Crystal record: BeCd2Zn5Te8 (R3m)

The starting structure is that of ZnTe (F-43m), with 1/8 of the Zn replaced by Be and 1/4 of the Zn replaced by Cd in one ordered arrangement.

Method
The geometry is from HSE06 (our DFT code, 420 eV cutoff) under symmetry constraints. Single-point runs followed with the hybrid r2SCAN0+SOC (our DFT code). Values from r2SCAN (our DFT code) follow a separate relaxation.

Computing times, on virtual CPUs of a shared AMD EPYC server
Method | k-points | One run
HSE06 (our DFT code) | 7×7×7 | 2.3 min on 16 CPUs
r2SCAN (our DFT code) | 7×7×7 | 2 min on 4 CPUs
OFR2 (VASP) | 7×7×7 | not given
r2SCAN0+SOC (our DFT code) | 4×4×4 | 12 min on 16 CPUs
One run is the wall time to compute the 16-atom cell from scratch, at fixed geometry with those k-points, plus any analysis of its bands, orbitals and charges, which differs between methods.

r2SCAN0 is a global hybrid on r2SCAN. r2SCAN0 typically makes a semiconductor's gap 0.7 eV too wide.

Structure
data_BeCd2Zn5Te8
_symmetry_space_group_name_H-M 'R3m'
_symmetry_Int_Tables_number 160
_cell_length_a 4.367
_cell_length_b 4.367
_cell_length_c 86.285
_cell_angle_alpha 90
_cell_angle_beta 90
_cell_angle_gamma 120
loop_
_atom_site_label
_atom_site_fract_x
_atom_site_fract_y
_atom_site_fract_z
Be1 0 0 0.5628
Zn1 0 0 0.0632
Zn2 0 0 0.4375
Zn3 0 0 0.1912
Zn4 0 0 0.9351
Zn5 0 0 0.3095
Cd1 0 0 0.6857
Cd2 0 0 0.8137
Te1 0 0 0.0325
Te2 0 0 0.4067
Te3 0 0 0.781
Te4 0 0 0.1605
Te5 0 0 0.5347
Te6 0 0 0.9043
Te7 0 0 0.2787
Te8 0 0 0.6531

Properties
Band gap (eV): HSE06 gives 1.87, r2SCAN gives 1.48, r2SCAN0+SOC gives 2.52
Formation energy (eV/atom): HSE06 gives −0.564, r2SCAN gives −0.520
Volume per atom (Å³): HSE06 gives 29.69, r2SCAN gives 29.43
Harmonic-mean electron mass (m_e): r2SCAN gives 0.120

In HSE06 the gap is direct. PBEsol in our DFT code disagrees on the formation energy, giving −0.359 eV/atom.

Stability
At 0 K, PBEsol in our DFT code finds no imaginary vibration at the zone centre.